Ca3MnBi2O9 (P-3m1)

Ca3MnBi2O9 was built from Ba3MnBi2O9 (P-3m1) by replacing Ba by Ca.

r2SCAN: meta-GGA DFT (our DFT code), gave the structure
HSE06: hybrid DFT (our DFT code), relaxed for itself
PBEsol: plane-wave DFT (our DFT code), relaxed for itself

Computing times, on virtual CPUs of a shared AMD EPYC server
Method | k-points | One run
r2SCAN (our DFT code) | 6×6×4 | 75 s on 1 CPU
r2SCAN (VASP) | 6×6×4 | not given
PBEsol (our DFT code) | 6×6×4 | 48 s on 1 CPU
r2SCAN (our DFT code, second run) | 6×6×4 | 65 s on 1 CPU
HSE06 (our DFT code) | 6×6×4 | 53 s on 8 CPUs
HSEsol (our DFT code) | 6×6×4 | 56 s on 8 CPUs
PBEsol+DMFT (w2dynamics) | 8×8×4 | not given
One run is the wall time to compute the 15-atom cell from scratch, at fixed geometry with those k-points, plus any analysis of its bands, orbitals and charges, which differs between methods. DMFT's k-points and times are for primitive cells, which can have fewer atoms, and one run covers its bands and all the iterations of its loop.

A machine-learned potential finds that this structure, once disturbed, distorts and gains at least 164 meV per atom. The formation energy's elemental references include antiferromagnetic fcc Mn. HSE06 tends to make a metal's bands too wide and its moments too large, so a GGA is often nearer to measurement. The density of states is a broadened average over interpolated bands, and can be 20% or more from the value at the Fermi level itself. The spins were started parallel, and another order may lie lower.

Property | Method and value
Formation energy (eV/atom) | r2SCAN gives −1.957, HSE06 gives −1.715, PBEsol gives −1.817
Spin moment per atom (μB) | r2SCAN gives 0.22, HSE06 gives 0.22, PBEsol gives 0.21
Volume per atom (Å³) | r2SCAN gives 13.78, HSE06 gives 13.71, PBEsol gives 13.73
Density of states within 0.4 eV of E_F (states/eV per atom) | r2SCAN gives 0.08, HSE06 gives 0.07, PBEsol gives 0.09

It has no band gap in r2SCAN, and the states at the Fermi level are mainly O p and Bi s. It has none in HSE06 or HSEsol either. Dynamical mean-field theory (PBEsol+DMFT in w2dynamics; U = 6.8 eV and J = 0.76 eV on Mn d; a static U of 8 eV on O p) describes the paramagnet at 600 K. Such results depend on U and J, and some true Mott insulators stay metals. The paramagnet is a bad metal, in which d electrons of Mn scatter too strongly to form quasiparticles, so it has no mass enhancement. It has unscreened d moments of up to 3.2 μB.

At 0 K, PBEsol finds it unstable, with imaginary vibration at the zone centre (down to 249i cm⁻¹).

data_Ca3MnBi2O9
_symmetry_space_group_name_H-M 'P-3m1'
_symmetry_Int_Tables_number 164
_cell_length_a 5.688
_cell_length_b 5.688
_cell_length_c 7.375
_cell_angle_alpha 90
_cell_angle_beta 90
_cell_angle_gamma 120
loop_
_atom_site_label
_atom_site_fract_x
_atom_site_fract_y
_atom_site_fract_z
O1 0 0.5 0
O2 0.3221 0.1611 0.3551
Mn1 0 0 0.5
Ca1 0 0 0
Ca2 0.3333 0.6667 0.3862
Bi1 0.6667 0.3333 0.1761